VCuAl (I4mm)

This crystal was modelled from TaCuAl (I4mm) by replacing Ta by V.

We optimised the atoms and lattice with plane-wave r2SCAN in our DFT code, keeping the symmetry. For comparison we relaxed it with PBEsol (our DFT code).

Computing times, on virtual CPUs of a shared AMD EPYC server
Method | k-points | One run
r2SCAN (our DFT code) | 13×13×13 | 32 s on 1 CPU
PBEsol (our DFT code) | 13×13×13 | 24 s on 1 CPU
r2SCAN+SOC (VASP) | 13×13×13 | not given
MS1 (VASP) | 13×13×13 | not given
HSE03+SOC (our DFT code) | 11×11×11 | 2.6 min on 12 CPUs
HSE06 (our DFT code) | 11×11×11 | 40 s on 4 CPUs
One run is the wall time to compute the 3-atom cell from scratch, at fixed geometry with those k-points, plus any analysis of its bands, orbitals and charges, which differs between methods.

The plasma energy is the unscreened one, from the bands' slopes on the Fermi surface, which was sampled on a fine grid of its own, and not on the k-mesh. It is not the plasmon's energy, which is shifted by transitions between bands. Among metals that have been measured, Drude fits to optical data mostly come within 10% of such values for simple and noble metals. They are up to about 40% lower for transition metals and their compounds, and lower still for strongly correlated ones. The mean over directions is a root mean square. The resistivity is only the part that phonons cause in a perfect, ordered crystal, by the Boltzmann equation with harmonic phonons and no thermal expansion. In tests, half of 74 compounds measured 1.1 to 2 times r2SCAN's value, or 1.2 to 2.1 times PBEsol's, in part from their defects. A quarter measured more, carbides often several times as much, and a few about a third less than was computed. The mean over directions is the inverse of the mean conductivity, and is near a polycrystal's value.

The crystal is tetragonal, I4mm (No. 107), with a = 2.712 Å, c = 10.655 Å. Its sites are Al 2a (0, 0, 0.3233); Cu 2a (0, 0, 0.6663); V 2a (0, 0, 0.9997).

Formation energy (eV/atom): r2SCAN gives −0.173, PBEsol gives −0.141
Volume per atom (Å³): r2SCAN gives 13.06, PBEsol gives 12.92
Resistivity from phonons at 300 K (mean over directions), in μΩ cm: r2SCAN gives 26.6, PBEsol gives 25.6
Drude plasma energy (mean over directions), in eV: r2SCAN gives 3.73, PBEsol gives 3.58

It has no band gap in r2SCAN, and the states at the Fermi level are mainly V d. It has none in HSE03+SOC or HSE06 either. RPA@r2SCAN in the program VASP has no result, as it didn't converge within the allowed steps.

At 0 K, r2SCAN finds no imaginary vibration in a supercell of 375 atoms.